Hexagonal NbPdGa from first principles

The starting structure is a calculated one from the Alexandria database (agm002151556).

How was it computed?
The geometry is from r2SCAN (our DFT code, 500 eV cutoff) under symmetry constraints. Values from the hybrid HSE06 (our DFT code) follow a separate relaxation.

Computing times, on virtual CPUs of a shared AMD EPYC server
Method | k-points | One run
r2SCAN (our DFT code) | 10×10×7 | 36 s on 1 CPU
mBEEF (VASP) | 10×10×7 | not given
rSCAN (GPAW) | 10×10×7 | not given
HSE06 (our DFT code) | 8×8×6 | 42 s on 4 CPUs
One run is the wall time to compute the 6-atom cell from scratch, at fixed geometry with those k-points, plus any analysis of its bands, orbitals and charges, which differs between methods.

The plasma energy is the unscreened one, from the bands' slopes on the Fermi surface, which was sampled on a fine grid of its own, and not on the k-mesh. It is not the plasmon's energy, which is shifted by transitions between bands. Among metals that have been measured, Drude fits to optical data mostly come within 10% of such values for simple and noble metals. They are up to about 40% lower for transition metals and their compounds, and lower still for strongly correlated ones. The mean over directions is a root mean square, and can be far from the value in any one direction: here the values in the basal plane and along c differ by a factor of up to 2.1. The resistivity is only the part that phonons cause in a perfect, ordered crystal, by the Boltzmann equation with harmonic phonons and no thermal expansion. In tests, half of 74 compounds measured 1.1 to 2 times r2SCAN's value, or 1.2 to 2.1 times PBEsol's, in part from their defects. A quarter measured more, carbides often several times as much, and a few about a third less than was computed. The mean over directions is the inverse of the mean conductivity, and is near a polycrystal's value. HSE06 tends to make a metal's bands too wide and its moments too large, so a GGA is often nearer to measurement.

Where are the atoms?
Hexagonal, P63/mmc (No. 194), with a = 4.434 Å, c = 5.523 Å
Ga 2d (2/3, 1/3, 1/4)
Nb 2a (0, 0, 0)
Pd 2c (1/3, 2/3, 1/4)

What does the calculation predict?
Method | Formation energy (eV/atom) | Volume per atom (Å³) | Resistivity from phonons at 300 K (mean over directions), in μΩ cm | Drude plasma energy (mean over directions), in eV
r2SCAN | −0.460 | 15.67 | 34.4 | 5.10
HSE06 | −0.535 | 15.63 | n/a | n/a

It has no band gap in r2SCAN. It has none in HSE06 either.

What is known of its stability?
At 0 K, r2SCAN finds no imaginary vibration in a supercell of 192 atoms.